Relaxed structures: La3Pt2Cu2Ge4

One point defect at a time was put into La3Pt2Cu2Ge4: La vacancy (14-fold site); La interstitial. The perfect cell has 33 atoms. Its lattice was held, and the atoms relaxed.

La3Pt2Cu2Ge4 (Immm), relaxed in r2SCAN:
{"group": "Immm", "cell": {"a": 4.279, "b": 4.358, "c": 24.595}, "sites": [["Cu", "4j", 0, 0.5, 0.0957], ["Ge", "4i", 0, 0, 0.4484], ["Ge", "4j", 0, 0.5, 0.1942], ["La", "2a", 0, 0, 0], ["La", "4j", 0, 0.5, 0.3508], ["Pt", "4i", 0, 0, 0.2484]]}

La3Pt2Cu2Ge4 (Immm), relaxed in PBEsol:
{"group": "Immm", "cell": {"a": 4.223, "b": 4.259, "c": 24.641}, "sites": [["Cu", "4j", 0, 0.5, 0.0951], ["Ge", "4i", 0, 0, 0.4488], ["Ge", "4j", 0, 0.5, 0.1925], ["La", "2a", 0, 0, 0], ["La", "4j", 0, 0.5, 0.352], ["Pt", "4i", 0, 0, 0.2487]]}

A neutral La vacancy (14-fold site) in La3Pt2Cu2Ge4 (Immm), 33-atom cell, relaxed in r2SCAN:
32
Lattice="4.2791 4.3579 0 8.5582 -4.3579 0 -2.1395 -2.1789 -12.2974" pbc="T T T"
La 2.14 -2.179 -12.288
La 6.436 -2.173 -12.247
La 10.68 -2.185 -12.247
Ge 4.273 -4.323 -11.001
Ge 0.006 -0.035 -11.001
Ge 4.279 0 -11.036
Cu 6.419 -4.358 -9.933
Cu 2.139 -0.075 -9.932
Cu 6.419 0.075 -9.932
La -0.006 -2.165 -8.62
La 4.286 -2.193 -8.62
Ge 6.419 -4.358 -7.533
Ge 2.127 0.01 -7.515
Ge 6.431 -0.01 -7.515
Pt 2.14 -2.179 -6.178
Pt 6.483 -2.206 -6.228
Pt 10.633 -2.152 -6.228
Pt 8.549 -4.32 -6.129
Pt 4.279 0 -6.111
Pt 8.567 -0.037 -6.129
Ge 4.317 -2.2 -4.844
Ge 4.242 2.2 -4.844
Ge 8.558 -2.179 -4.737
La 2.149 -0.014 -3.669
La 6.409 0.014 -3.669
La 10.698 0 -3.613
Cu 4.298 -2.189 -2.391
Cu 4.26 2.189 -2.391
Cu 8.558 -2.179 -2.334
Ge 6.419 2.179 -1.295
Ge 6.425 -2.16 -1.242
Ge 2.133 2.16 -1.242

A neutral La vacancy (14-fold site) in La3Pt2Cu2Ge4 (Immm), 33-atom cell, relaxed in PBEsol:
32
Lattice="4.2228 4.2594 0 8.4455 -4.2594 0 -2.1114 -2.1297 -12.3204" pbc="T T T"
La 6.341 -2.124 -12.277
La 10.55 -2.135 -12.277
Ge 4.223 0 -11.069
Ge 4.215 -4.231 -11.03
Ge 0.008 -0.028 -11.03
Cu 6.334 -4.259 -9.97
Cu 2.115 -0.077 -9.967
Cu 6.331 0.077 -9.967
La -0.003 -2.12 -8.666
La 4.225 -2.139 -8.666
Ge 6.334 -4.259 -7.596
Ge 2.082 0.018 -7.576
Ge 6.364 -0.018 -7.576
Pt 2.111 -2.13 -6.193
Pt 6.369 -2.149 -6.226
Pt 10.522 -2.11 -6.226
Pt 8.43 -4.233 -6.134
Pt 4.223 0 -6.141
Pt 8.461 -0.026 -6.134
Ge 4.246 -2.144 -4.799
Ge 4.2 2.144 -4.799
Ge 8.446 -2.13 -4.724
La 2.122 -0.007 -3.648
La 6.323 0.007 -3.648
La 10.557 0 -3.591
Cu 4.238 -2.14 -2.377
Cu 4.208 2.14 -2.377
Cu 8.446 -2.13 -2.335
Ge 6.334 2.13 -1.286
Ge 6.34 -2.115 -1.234
Ge 2.106 2.115 -1.234
La 4.223 0 0

A neutral La interstitial in La3Pt2Cu2Ge4 (Immm), 33-atom cell, relaxed in r2SCAN:
34
Lattice="4.2791 4.3579 0 8.5582 -4.3579 0 -2.1395 -2.1789 -12.2974" pbc="T T T"
La 2.108 2.078 -12.059
La 6.433 -2.181 -11.876
Ge 4.268 -4.415 -10.995
Ge -0.028 -0.085 -10.984
Ge 4.304 -0.024 -11.046
Cu 2.158 -0.136 -10.002
Cu 6.419 0.018 -9.9
Cu 6.394 -4.402 -9.835
La 0.043 -2.226 -8.688
La 4.275 -2.243 -8.59
La 8.553 -2.193 -8.589
Ge 2.14 -0.047 -7.667
Ge 6.412 0.055 -7.548
Ge 6.29 -4.411 -7.428
Pt 4.285 -0.121 -6.289
Pt 0.003 -0.004 -6.294
Pt 2.383 2.043 -6.317
Pt 6.465 -2.174 -6.201
Pt 2.108 -2.076 -6.118
Pt 8.311 0.019 -5.927
Ge 8.791 -2.219 -4.986
Ge 4.243 -2.205 -4.751
Ge 4.299 2.296 -4.769
La 6.631 -4.241 -3.957
La 5.999 0.121 -3.797
La 2.245 0.047 -3.711
La 8.485 -0.662 -2.468
Cu 4.263 -2.074 -2.347
Cu 4.292 2.53 -2.321
Cu 8.63 -3.384 -2.195
Ge 6.444 2.064 -1.276
Ge 6.363 -2.364 -1.245
Ge 2.147 2.126 -1.213
La 4.309 -0.016 -0.009

A neutral La interstitial in La3Pt2Cu2Ge4 (Immm), 33-atom cell, relaxed in PBEsol:
34
Lattice="4.2228 4.2594 0 8.4455 -4.2594 0 -2.1114 -2.1297 -12.3204" pbc="T T T"
La 2.092 2.031 -12.118
La 6.384 -2.125 -11.812
Ge 4.261 0.015 -11.074
Ge 4.23 -4.286 -11.018
Ge 0.006 -0.12 -11.031
Cu 2.142 -0.139 -10.018
Cu 6.341 -4.336 -9.893
Cu 6.343 0.061 -9.91
La -0.002 -2.171 -8.69
La 8.45 -2.145 -8.653
La 4.226 -2.156 -8.647
Ge 2.1 -0.035 -7.686
Ge 6.341 0.004 -7.567
Ge 6.321 -4.255 -7.542
Pt 2.118 -2.117 -6.198
Pt 6.293 -2.101 -6.18
Pt 0.047 -0.005 -6.248
Pt 4.165 0.018 -6.248
Pt 2.128 2.079 -6.245
Pt 8.426 -0.047 -6.098
Ge 4.176 -2.181 -4.764
Ge 8.482 -2.189 -4.79
Ge 4.219 2.204 -4.806
La 6.488 -4.235 -3.903
La 6.009 0.088 -3.859
La 2.207 0.013 -3.713
Cu 4.222 -1.932 -2.383
Cu 4.245 2.437 -2.35
Cu 8.5 -3.275 -2.256
La 8.343 -0.545 -2.309
Ge 6.376 2.003 -1.282
Ge 6.268 -2.39 -1.24
Ge 2.123 2.039 -1.227
La 4.284 -0.023 -0.033
